Relaxed structures: Pb2SnS2Se

In Pb2SnS2Se, a fraction x of the Se atoms was replaced by Te. Every composition used one cell of 12 atoms with 2 of these sites, and the atoms and the lattice relaxed.

Pb2SnS2Se (C2), relaxed in PBEsol (GPAW):
{"group": "C2", "cell": {"a": 7.245, "b": 12.551, "c": 4.173, "beta": 125.16}, "sites": [["Pb", "2a", 0, 0.3389, 0], ["Pb", "2a", 0, 0.668, 0], ["S", "2b", 0, 0.5014, 0.5], ["S", "2b", 0, 0.8367, 0.5], ["Se", "2b", 0, 0.1612, 0.5], ["Sn", "2a", 0, 0.9939, 0]]}

Pb2SnS2Se (C2), relaxed in LAK (VASP):
{"group": "C2", "cell": {"a": 7.459, "b": 13.649, "c": 4.259, "beta": 124.8}, "sites": [["Pb", "2a", 0, 0.353, 0], ["Pb", "2a", 0, 0.6819, 0], ["S", "2b", 0, 0.4897, 0.5], ["S", "2b", 0, 0.819, 0.5], ["Se", "2b", 0, 0.1478, 0.5], ["Sn", "2a", 0, 0.0085, 0]]}

Pb2SnS2Se (started in C2), relaxed in PBE (CP2K):
{"group": "Imm2", "cell": {"a": 4.274, "b": 6.064, "c": 12.847}, "sites": [["Pb", "2a", 0, 0, 0.3316], ["Pb", "2a", 0, 0, 0.6603], ["S", "2b", 0, 0.5, 0.6648], ["S", "2b", 0, 0.5, 0.9994], ["Se", "2b", 0, 0.5, 0.3388], ["Sn", "2a", 0, 0, 0.0051]]}

Pb4Sn2S4TeSe (C2), unstable to distortion according to a learned potential, relaxed in LAK (VASP):
{"group": "C2", "cell": {"a": 7.542, "b": 13.901, "c": 7.558, "beta": 110.61}, "sites": [["Pb", "4c", 0.2437, 0.9355, 0.2556], ["Pb", "4c", 0.2479, 0.1071, 0.756], ["S", "2a", 0, 0.0698, 0], ["S", "2a", 0, 0.7356, 0], ["S", "2b", 0, 0.2422, 0.5], ["S", "2b", 0, 0.567, 0.5], ["Se", "2b", 0, 0.892, 0.5], ["Sn", "4c", 0.2453, 0.7535, 0.7336], ["Te", "2a", 0, 0.4011, 0]]}

Pb4Sn2S4TeSe (C2), unstable to distortion according to a learned potential, relaxed in PBE (CP2K):
{"group": "C2", "cell": {"a": 7.502, "b": 13.032, "c": 7.506, "beta": 109.94}, "sites": [["Pb", "4c", 0.2439, 0.9225, 0.258], ["Pb", "4c", 0.2442, 0.0973, 0.75], ["S", "2a", 0, 0.0837, 0], ["S", "2a", 0, 0.7457, 0], ["S", "2b", 0, 0.2532, 0.5], ["S", "2b", 0, 0.5783, 0.5], ["Se", "2b", 0, 0.9058, 0.5], ["Sn", "4c", 0.2422, 0.7422, 0.7433], ["Te", "2a", 0, 0.4094, 0]]}

Pb2SnS2Te (C2), relaxed in PBEsol (GPAW):
{"group": "C2", "cell": {"a": 7.421, "b": 12.776, "c": 4.241, "beta": 124.83}, "sites": [["Pb", "2a", 0, 0.3492, 0], ["Pb", "2a", 0, 0.6691, 0], ["S", "2b", 0, 0.504, 0.5], ["S", "2b", 0, 0.8331, 0.5], ["Sn", "2a", 0, 0.984, 0], ["Te", "2b", 0, 0.1607, 0.5]]}

Pb2SnS2Te (started in C2), relaxed in PBE (CP2K):
{"group": "Imm2", "cell": {"a": 4.344, "b": 6.244, "c": 13.134}, "sites": [["Pb", "2a", 0, 0, 0.3271], ["Pb", "2a", 0, 0, 0.6487], ["S", "2b", 0, 0.5, 0.6699], ["S", "2b", 0, 0.5, 0.9995], ["Sn", "2a", 0, 0, 0.0131], ["Te", "2b", 0, 0.5, 0.3417]]}
